Relaxed structures: Hf3Rh2PdAl3

In Hf3Rh2PdAl3, every Pd atom was replaced by Co, Pt or Au. Each began in the structure of Hf3Rh2PdAl3, and the atoms and the lattice relaxed within its symmetry.

Hf3Rh2PdAl3 (P-62m), relaxed in PBEsol (GPAW):
{"group": "P-62m", "cell": {"a": 7.118, "c": 3.446}, "sites": [["Al", "3g", 0, 0.739, 0.5], ["Hf", "3f", 0, 0.4071, 0], ["Pd", "1a", 0, 0, 0], ["Rh", "2d", "1/3", "2/3", 0.5]]}

Hf3Rh2PdAl3 (P-62m), relaxed in MS-B86bl (VASP):
{"group": "P-62m", "cell": {"a": 7.12, "c": 3.474}, "sites": [["Al", "3g", 0, 0.7404, 0.5], ["Hf", "3f", 0, 0.4089, 0], ["Pd", "1a", 0, 0, 0], ["Rh", "2d", "1/3", "2/3", 0.5]]}

Hf3Rh2CoAl3 (P-62m), relaxed in PBEsol (GPAW):
{"group": "P-62m", "cell": {"a": 6.925, "c": 3.5}, "sites": [["Al", "3g", 0, 0.7552, 0.5], ["Co", "1a", 0, 0, 0], ["Hf", "3f", 0, 0.4027, 0], ["Rh", "2d", "1/3", "2/3", 0.5]]}

Hf3Rh2CoAl3 (P-62m), relaxed in MS-B86bl (VASP):
{"group": "P-62m", "cell": {"a": 6.929, "c": 3.521}, "sites": [["Al", "3g", 0, 0.7556, 0.5], ["Co", "1a", 0, 0, 0], ["Hf", "3f", 0, 0.403, 0], ["Rh", "2d", "1/3", "2/3", 0.5]]}

Hf3Rh2PtAl3 (P-62m), relaxed in PBEsol (GPAW):
{"group": "P-62m", "cell": {"a": 7.09, "c": 3.487}, "sites": [["Al", "3g", 0, 0.7377, 0.5], ["Hf", "3f", 0, 0.4042, 0], ["Pt", "1a", 0, 0, 0], ["Rh", "2d", "1/3", "2/3", 0.5]]}

Hf3Rh2PtAl3 (P-62m), relaxed in MS-B86bl (VASP):
{"group": "P-62m", "cell": {"a": 7.093, "c": 3.508}, "sites": [["Al", "3g", 0, 0.7392, 0.5], ["Hf", "3f", 0, 0.405, 0], ["Pt", "1a", 0, 0, 0], ["Rh", "2d", "1/3", "2/3", 0.5]]}

Hf3Rh2AuAl3 (P-62m), relaxed in PBEsol (GPAW):
{"group": "P-62m", "cell": {"a": 7.243, "c": 3.389}, "sites": [["Al", "3g", 0, 0.7268, 0.5], ["Au", "1a", 0, 0, 0], ["Hf", "3f", 0, 0.4006, 0], ["Rh", "2d", "1/3", "2/3", 0.5]]}

Hf3Rh2AuAl3 (P-62m), relaxed in MS-B86bl (VASP):
{"group": "P-62m", "cell": {"a": 7.249, "c": 3.405}, "sites": [["Al", "3g", 0, 0.7284, 0.5], ["Au", "1a", 0, 0, 0], ["Hf", "3f", 0, 0.4017, 0], ["Rh", "2d", "1/3", "2/3", 0.5]]}
